Relaxed structures: Y2Sc3InN6

One point defect at a time was put into Y2Sc3InN6: Y-on-Sc antisite (site 3 of 3); In-on-Y antisite (site 1 of 2); In interstitial. The perfect cell has 24 atoms. Its lattice was held, and the atoms relaxed.

Y2Sc3InN6 (Cm), relaxed in PBEsol (VASP):
{"group": "Cm", "cell": {"a": 16.927, "b": 3.288, "c": 5.714, "beta": 109.28}, "sites": [["In", "2a", 0.498, 0.5, 0.9936], ["N", "2a", 0.0809, 0, 0.4427], ["N", "2a", 0.0864, 0.5, 0.9019], ["N", "2a", 0.2495, 0, 0.2534], ["N", "2a", 0.2515, 0.5, 0.747], ["N", "2a", 0.4161, 0.5, 0.5824], ["N", "2a", 0.4194, 0, 0.0802], ["Sc", "2a", 0.0013, 0.5, 0.5138], ["Sc", "2a", 0.1655, 0, 0.8285], ["Sc", "2a", 0.3327, 0, 0.6621], ["Y", "2a", 0.1631, 0.5, 0.3301], ["Y", "2a", 0.3358, 0.5, 0.1644]]}

A neutral Y-on-Sc antisite (site 3 of 3) in Y2Sc3InN6 (Cm), 24-atom cell, relaxed in PBEsol (VASP):
24
Lattice="0 -6.5754 0 1.9256 3.2877 -5.3797 6.5797 -1.6438 5.3233" pbc="T T T"
N 2.874 -1.635 -3.941
N 2.856 1.635 -3.941
Sc 3.78 -3.287 -2.695
Sc 0.994 -1.646 -2.747
Sc 3.749 -0.003 -2.718
Sc 1.019 1.648 -2.71
N 1.909 -3.3 -1.505
N 1.929 0.011 -1.508
N 4.729 -4.883 -1.371
N 4.722 -1.69 -1.374
Y 2.775 -4.925 -0.037
In 8.485 -4.919 -0.037
Sc 5.644 -3.287 -0.027
In 8.481 -1.656 -0.042
Y 2.761 -1.65 -0.043
Y 5.688 -0.001 -0.027
N 3.716 -6.578 1.328
N 6.622 -4.888 1.332
N 3.772 -3.285 1.293
N 6.618 -1.689 1.33
Y 4.732 -4.934 2.682
Y 4.732 -1.641 2.68
N 5.673 -6.577 4.029
N 5.731 -3.286 3.993

A neutral In-on-Y antisite (site 1 of 2) in Y2Sc3InN6 (Cm), 24-atom cell, relaxed in PBEsol (VASP):
24
Lattice="0 -6.5754 0 1.9256 3.2877 -5.3797 6.5797 -1.6438 5.3233" pbc="T T T"
N 2.881 -1.645 -3.984
N 2.871 1.644 -3.917
Sc 0.999 -1.643 -2.752
Sc 3.768 -3.29 -2.7
Sc 3.771 0.004 -2.697
Sc 1.015 1.643 -2.685
N 1.9 -3.282 -1.516
N 1.901 -0.005 -1.516
N 4.75 -4.932 -1.362
N 4.73 -1.645 -1.35
In 2.87 -4.933 -0.03
In 8.47 -4.925 -0.041
Sc 5.653 -3.287 -0.023
In 8.473 -1.651 -0.042
Y 2.773 -1.642 -0.039
Sc 5.67 -0.002 -0.013
N 6.581 -4.924 1.29
N 3.772 -3.273 1.305
N 6.589 -1.651 1.292
N 3.776 -0.014 1.306
Y 4.721 -4.932 2.675
Y 4.723 -1.644 2.682
N 5.664 -6.575 4.027
N 5.669 -3.288 4.035

A neutral In interstitial in Y2Sc3InN6 (Cm), 24-atom cell, relaxed in PBEsol (VASP):
25
Lattice="0 -6.5754 0 1.9256 3.2877 -5.3797 6.5797 -1.6438 5.3233" pbc="T T T"
N 2.812 1.664 -4.068
N 2.751 -1.564 -4.027
Sc 3.588 0.008 -2.959
Sc 1.034 -4.805 -2.814
Sc 3.584 -3.071 -2.78
N 1.86 -3.201 -1.485
N 1.915 0.071 -1.542
N 4.856 -1.692 -1.418
In 4.779 -4.939 -1.319
In 0.074 -3.184 -0.171
Sc 5.988 -3.054 -0.093
Y 2.919 -1.546 -0.127
Sc 6.087 -0.145 -0.12
Y 2.53 -4.869 -0.019
N 4.36 0.109 0.77
N 6.767 -4.84 1.248
N 3.716 -3.207 1.241
N 6.785 -1.608 1.223
N 3.262 -6.498 1.516
Y 4.927 -1.557 2.406
Y 4.697 -4.869 2.453
Sc 7.535 -3.255 2.557
N 5.763 -3.233 3.808
N 5.732 -6.496 3.883
In 6.565 -1.616 5.2
